NdFeP3 (Pbcm)

The starting structure is that of PrCrSb3 (Pbcm), with Pr replaced by Nd, Cr replaced by Fe, and Sb replaced by P.

Method
VASP relaxed the atoms and the lattice in PBE, with PBE PAW potentials (P, Fe_pv, Nd_3), a 520 eV cutoff, Gaussian smearing of 0.1 eV and 2×5×5 k-points along the computed cell's own vectors. The spins are collinear and spin–orbit coupling is left out, so no moment has an orbital part. An atom's moment is the part within a sphere round it, so the atoms' moments needn't add up to the cell's.

Computing times, on virtual CPUs of a shared Intel Xeon server
Method | k-points | Work | Runs | Total CPU time
PBE (VASP) | 2×5×5 | 1 cell of 20 atoms, relaxed | 5 | 1.9 h
A total includes any relaxation, mostly from another method's geometry, and further runs for band edges, spin states, other properties or references, whose cells and meshes can differ.

A machine-learned potential finds that the relaxed structure, once disturbed, distorts and gains about 13 meV per atom or more. The 4f electrons of Nd are frozen in the core, as in Nd³⁺, so no computed moment includes theirs. By Hund's rules the free ion has 3.27 μB, from spin and orbit together, and a crystal's field can lower that. The PBE formation energy is against the pure elements, each relaxed by the same method, and has no fitted corrections. In a test on known compounds, such values lay typically 0.05 eV per atom from measured enthalpies, and over 0.18 in one case of ten. It doesn't show whether the crystal is stable against other compounds.

Structure
The crystal is orthorhombic, Pbcm (No. 57), with a = 12.034 Å, b = 5.182 Å, c = 5.309 Å. These and the sites are of the conventional cell, and the computed one has 20 atoms.

Element | Site | Position | Spin moment in PBE, without the 4f electrons of Nd (μB)
P | 4c | 0.4998, 1/4, 0 | 0.00
P | 4d | 0.0607, 0.6122, 1/4 | 0.00
P | 4d | 0.1867, 0.9808, 1/4 | 0.00
Fe | 4c | 0.0818, 1/4, 0 | 0.00
Nd | 4d | 0.3066, 0.4972, 1/4 | 0.00

Results
Property | Method and value
Net spin moment of the 20-atom cell, without the 4f electrons of Nd | PBE gives 0.00 μB
Formation energy | PBE gives −0.769 eV/atom
Volume | PBE gives 16.55 Å³ per atom

In PBE the state given has no atom with a moment of 0.1 μB or more, and no gap or one of under 0.1 eV. Its spins started with sizes of 3 μB on Fe. The crystal was first relaxed from a start with parallel spins, and two other patterns of signs were then tried at that geometry. Both ended with much the same moments as the first. An order that wasn't tried may lie lower. The relaxation kept the symmetry of the atoms and their starting spins. Any distortions of under 0.02 Å were then averaged out.